Relaxed structures: HfMnGe

Films of HfMnGe with (10-10) faces were cut to different thicknesses. Each has the bulk's composition, and bare surfaces. Indices refer to the conventional cell of the ordered crystal (P-62m). The in-plane lattice was held at the bulk's, and all atoms relaxed.

HfMnGe (P-62m), spin-polarized, relaxed in PBEsol:
{"group": "P-62m", "cell": {"a": 6.536, "c": 3.767}, "sites": [["Ge", "1b", 0, 0, 0.5], ["Ge", "2c", "1/3", "2/3", 0], ["Hf", "3g", 0, 0.416, 0.5], ["Mn", "3f", 0, 0.7604, 0]]}

The (10-10) surface of HfMnGe (P-62m), 5.7 Å film, spin-polarized, relaxed in PBEsol:
9
Lattice="6.5362 0 0 0 3.767 0 0 0 17.7097" pbc="T T F"
Hf 4.672 1.883 6.744
Ge 0.06 0 6.866
Mn 2.519 0 7.477
Mn 4.771 0 8.855
Hf 0.471 1.883 8.855
Ge 3.132 1.883 8.855
Mn 2.519 0 10.233
Ge 0.06 0 10.844
Hf 4.672 1.883 10.966

The (10-10) surface of HfMnGe (P-62m), 11.3 Å film, spin-polarized, relaxed in PBEsol:
18
Lattice="6.5362 0 0 0 3.767 0 0 0 23.3712" pbc="T T F"
Hf 4.604 1.883 6.74
Ge 0.056 0 6.772
Mn 2.485 0 7.596
Mn 4.809 0 8.744
Hf 0.514 1.883 8.745
Ge 3.222 1.883 8.996
Mn 2.513 0 10.304
Ge 0.011 0 10.657
Hf 4.663 1.883 11.285
Hf 1.395 1.883 12.086
Ge 3.279 0 12.714
Mn 5.781 0 13.067
Ge 6.49 1.883 14.375
Mn 1.541 0 14.627
Hf 3.782 1.883 14.626
Mn 5.753 0 15.776
Ge 3.325 0 16.599
Hf 1.336 1.883 16.632

The (10-10) surface of HfMnGe (P-62m), 17.0 Å film, spin-polarized, relaxed in PBEsol:
27
Lattice="6.5362 0 0 0 3.767 0 0 0 29.0327" pbc="T T F"
Ge 0.061 0 6.799
Hf 4.614 1.883 6.762
Mn 2.484 0 7.607
Mn 4.803 0 8.765
Hf 0.509 1.883 8.783
Ge 3.215 1.883 9.002
Mn 2.492 0 10.295
Ge 0 0 10.701
Hf 4.662 1.883 11.279
Hf 1.364 1.883 12.144
Ge 3.278 0 12.663
Mn 5.786 0 13.146
Mn 1.537 0 14.516
Hf 3.824 1.883 14.516
Ge 6.533 1.883 14.516
Mn 5.786 0 15.887
Ge 3.278 0 16.37
Hf 1.364 1.883 16.888
Hf 4.662 1.883 17.754
Ge 0 0 18.332
Mn 2.492 0 18.737
Ge 3.215 1.883 20.031
Hf 0.509 1.883 20.249
Mn 4.803 0 20.268
Mn 2.484 0 21.425
Ge 0.061 0 22.234
Hf 4.614 1.883 22.27

The (10-10) surface of HfMnGe (P-62m), 22.6 Å film, spin-polarized, relaxed in PBEsol:
36
Lattice="6.5362 0 0 0 3.767 0 0 0 34.6941" pbc="T T F"
Ge 0.06 0 6.792
Hf 4.614 1.883 6.752
Mn 2.483 0 7.599
Mn 4.806 0 8.76
Hf 0.51 1.883 8.775
Ge 3.215 1.883 8.992
Mn 2.494 0 10.292
Ge 0.001 0 10.691
Hf 4.656 1.883 11.271
Hf 1.369 1.883 12.138
Ge 3.279 0 12.668
Mn 5.776 0 13.134
Mn 1.557 0 14.53
Hf 3.82 1.883 14.539
Ge 6.535 1.883 14.499
Mn 5.758 0 15.866
Ge 3.268 0 16.414
Hf 1.356 1.883 16.863
Hf 4.624 1.883 17.831
Ge 0 0 18.28
Mn 2.49 0 18.829
Mn 4.825 0 20.164
Hf 0.552 1.883 20.155
Ge 3.267 1.883 20.195
Mn 2.508 0 21.56
Ge 0.011 0 22.026
Hf 4.637 1.883 22.556
Hf 1.388 1.883 23.424
Ge 3.269 0 24.003
Mn 5.762 0 24.402
Ge 6.483 1.883 25.702
Mn 1.538 0 25.935
Hf 3.778 1.883 25.919
Mn 5.751 0 27.095
Ge 3.328 0 27.902
Hf 1.346 1.883 27.942
